Relaxed structures: KNbO3

In KNbO3, one Nb atom in 8 was replaced by Ge or Ru. All runs used one cell of 40 atoms, in which the atoms and the lattice relaxed.

Ge substituting for Nb in KNbO3 (P4mm), 1 in 8, spin-polarized, relaxed in r2SCAN:
{"group": "I4mm", "cell": {"a": 11.208, "c": 8.04}, "sites": [["Ge", "2a", 0, 0, 0.2511], ["K", "8d", 0, 0.247, 0.0013], ["K", "8d", 0, 0.2474, 0.5045], ["Nb", "2a", 0, 0, 0.7501], ["Nb", "4b", 0, 0.5, 0.2443], ["Nb", "8c", 0.2451, 0.2451, 0.2459], ["O", "2a", 0, 0, 0.0132], ["O", "2a", 0, 0, 0.5076], ["O", "4b", 0, 0.5, 0.0133], ["O", "8c", 0.1214, 0.1214, 0.2583], ["O", "8c", 0.1261, 0.1261, 0.7585], ["O", "8c", 0.2498, 0.2498, 0.0118], ["O", "16e", 0.1245, 0.3743, 0.2626]]}

Ge substituting for Nb in KNbO3 (P4mm), 1 in 8, spin-polarized, relaxed in PBEsol (doubtful):
{"group": "I4mm", "cell": {"a": 11.194, "c": 7.984}, "sites": [["Ge", "2a", 0, 0, 0.2556], ["K", "8d", 0, 0.2478, 0.0022], ["K", "8d", 0, 0.2478, 0.5054], ["Nb", "2a", 0, 0, 0.7552], ["Nb", "4b", 0, 0.5, 0.2464], ["Nb", "8c", 0.2454, 0.2454, 0.2484], ["O", "2a", 0, 0, 0.0099], ["O", "2a", 0, 0, 0.5059], ["O", "4b", 0, 0.5, 0.0114], ["O", "8c", 0.1218, 0.1218, 0.2572], ["O", "8c", 0.1262, 0.1262, 0.7577], ["O", "8c", 0.2499, 0.2499, 0.0098], ["O", "16e", 0.1246, 0.3744, 0.2618]]}

Ru substituting for Nb in KNbO3 (P4mm), 1 in 8, spin-polarized, relaxed in r2SCAN:
{"group": "I4mm", "cell": {"a": 11.222, "c": 8.134}, "sites": [["K", "8d", 0, 0.2474, 0.7479], ["K", "8d", 0, 0.2494, 0.2497], ["Nb", "2a", 0, 0, 0.0111], ["Nb", "4b", 0, 0.5, 0.007], ["Nb", "8c", 0.2487, 0.2487, 0.5068], ["O", "2a", 0, 0, 0.2397], ["O", "2a", 0, 0, 0.7283], ["O", "4b", 0, 0.5, 0.2346], ["O", "8c", 0.1237, 0.1237, 0.4913], ["O", "8c", 0.1249, 0.1249, 0.9894], ["O", "8c", 0.2496, 0.2496, 0.2357], ["O", "16e", 0.125, 0.3748, 0.4866], ["Ru", "2a", 0, 0, 0.5015]]}

Ru substituting for Nb in KNbO3 (P4mm), 1 in 8, spin-polarized, relaxed in PBEsol:
{"group": "I4mm", "cell": {"a": 11.208, "c": 8.034}, "sites": [["K", "8d", 0, 0.2476, 0.003], ["K", "8d", 0, 0.249, 0.502], ["Nb", "2a", 0, 0, 0.7437], ["Nb", "4b", 0, 0.5, 0.2455], ["Nb", "8c", 0.2486, 0.2486, 0.2467], ["O", "2a", 0, 0, 0.0167], ["O", "2a", 0, 0, 0.508], ["O", "4b", 0, 0.5, 0.0129], ["O", "8c", 0.1232, 0.1232, 0.2577], ["O", "8c", 0.1252, 0.1252, 0.7595], ["O", "8c", 0.2497, 0.2497, 0.5117], ["O", "16e", 0.1248, 0.3746, 0.2627], ["Ru", "2a", 0, 0, 0.2503]]}
